Relaxed structures: Sc2PtCu2

A uniaxial stress strained Sc2PtCu2 along [110]. Positive strain is tensile. Indices refer to the conventional cell of the ordered crystal (I4/mmm). The atoms and the rest of the lattice relaxed, so that the only stress is the imposed one.

Sc2PtCu2 (I4/mmm), -0.8% uniaxial strain along [110], relaxed in r2SCAN:
{"group": "Fmmm", "cell": {"a": 4.659, "b": 4.702, "c": 14.562}, "sites": [["Cu", "8i", 0, 0, 0.2093], ["Pt", "4a", 0, 0, 0], ["Sc", "8i", 0, 0, 0.3921]]}

Sc2PtCu2 (I4/mmm), -0.8% uniaxial strain along [110], relaxed in PBEsol:
{"group": "Fmmm", "cell": {"a": 4.629, "b": 4.67, "c": 14.44}, "sites": [["Cu", "8i", 0, 0, 0.2089], ["Pt", "4a", 0, 0, 0], ["Sc", "8i", 0, 0, 0.3921]]}

Sc2PtCu2 (I4/mmm), -1.6% uniaxial strain along [110], relaxed in r2SCAN:
{"group": "Fmmm", "cell": {"a": 4.622, "b": 4.707, "c": 14.612}, "sites": [["Cu", "8i", 0, 0, 0.2097], ["Pt", "4a", 0, 0, 0], ["Sc", "8i", 0, 0, 0.3921]]}

Sc2PtCu2 (I4/mmm), -1.6% uniaxial strain along [110], relaxed in PBEsol:
{"group": "Fmmm", "cell": {"a": 4.591, "b": 4.674, "c": 14.493}, "sites": [["Cu", "8i", 0, 0, 0.2093], ["Pt", "4a", 0, 0, 0], ["Sc", "8i", 0, 0, 0.392]]}

Sc2PtCu2 (I4/mmm), -2.4% uniaxial strain along [110], relaxed in r2SCAN:
{"group": "Fmmm", "cell": {"a": 4.584, "b": 4.711, "c": 14.667}, "sites": [["Cu", "8i", 0, 0, 0.21], ["Pt", "4a", 0, 0, 0], ["Sc", "8i", 0, 0, 0.3921]]}

Sc2PtCu2 (I4/mmm), -2.4% uniaxial strain along [110], relaxed in PBEsol:
{"group": "Fmmm", "cell": {"a": 4.554, "b": 4.678, "c": 14.55}, "sites": [["Cu", "8i", 0, 0, 0.2096], ["Pt", "4a", 0, 0, 0], ["Sc", "8i", 0, 0, 0.392]]}

Sc2PtCu2 (I4/mmm), -2.4% uniaxial strain along [110], other dimensions held, relaxed in r2SCAN:
{"group": "Fmmm", "cell": {"a": 4.584, "b": 4.697, "c": 14.514}, "sites": [["Cu", "8i", 0, 0, 0.2094], ["Pt", "4a", 0, 0, 0], ["Sc", "8i", 0, 0, 0.3919]]}

Sc2PtCu2 (I4/mmm), -2.4% uniaxial strain along [110], other dimensions held, relaxed in PBEsol:
{"group": "Fmmm", "cell": {"a": 4.554, "b": 4.666, "c": 14.391}, "sites": [["Cu", "8i", 0, 0, 0.209], ["Pt", "4a", 0, 0, 0], ["Sc", "8i", 0, 0, 0.3918]]}
